Relaxed structures: V6IrAl

One point defect at a time was put into V6IrAl: Ir vacancy; V-on-Ir antisite. The perfect cell has 32 atoms. Its lattice was held, and the atoms relaxed.

V6IrAl (Pm-3), relaxed in mBEEF (VASP):
{"group": "Pm-3", "cell": {"a": 4.738}, "sites": [["Al", "1b", 0.5, 0.5, 0.5], ["Ir", "1a", 0, 0, 0], ["V", "6f", 0, 0.5, 0.2443]]}

A neutral Ir vacancy in V6IrAl (Pm-3), 32-atom cell, relaxed in r2SCAN (our DFT code):
{"group": "Im-3", "cell": {"a": 9.52}, "sites": [["Al", "8c", 0.25, 0.25, 0.25], ["Ir", "6b", 0, 0, 0.5], ["V", "24g", 0, 0.2508, 0.123], ["V", "24g", 0, 0.2526, 0.3753]]}

A neutral Ir vacancy in V6IrAl (Pm-3), 32-atom cell, relaxed in PBEsol (our DFT code):
{"group": "Im-3", "cell": {"a": 9.466}, "sites": [["Al", "8c", 0.25, 0.25, 0.25], ["Ir", "6b", 0, 0, 0.5], ["V", "24g", 0, 0.2503, 0.1228], ["V", "24g", 0, 0.2525, 0.3754]]}

A neutral Ir vacancy in V6IrAl (Pm-3), 32-atom cell, relaxed in mBEEF (VASP):
{"group": "Im-3", "cell": {"a": 9.476}, "sites": [["Al", "8c", 0.25, 0.25, 0.25], ["Ir", "6b", 0, 0, 0.5], ["V", "24g", 0, 0.2505, 0.1217], ["V", "24g", 0, 0.2544, 0.3757]]}

A neutral V-on-Ir antisite in V6IrAl (Pm-3), 32-atom cell, relaxed in r2SCAN (our DFT code):
{"group": "Im-3", "cell": {"a": 9.52}, "sites": [["Al", "8c", 0.25, 0.25, 0.25], ["Ir", "6b", 0, 0, 0.5], ["V", "2a", 0, 0, 0], ["V", "24g", 0, 0.2485, 0.1246], ["V", "24g", 0, 0.2511, 0.3775]]}

A neutral V-on-Ir antisite in V6IrAl (Pm-3), 32-atom cell, relaxed in PBEsol (our DFT code):
{"group": "Im-3", "cell": {"a": 9.466}, "sites": [["Al", "8c", 0.25, 0.25, 0.25], ["Ir", "6b", 0, 0, 0.5], ["V", "2a", 0, 0, 0], ["V", "24g", 0, 0.2487, 0.1238], ["V", "24g", 0, 0.2512, 0.3773]]}

A neutral V-on-Ir antisite in V6IrAl (Pm-3), 32-atom cell, relaxed in mBEEF (VASP):
{"group": "Im-3", "cell": {"a": 9.476}, "sites": [["Al", "8c", 0.25, 0.25, 0.25], ["Ir", "6b", 0, 0, 0.5], ["V", "2a", 0, 0, 0], ["V", "24g", 0, 0.2479, 0.1241], ["V", "24g", 0, 0.251, 0.3787]]}
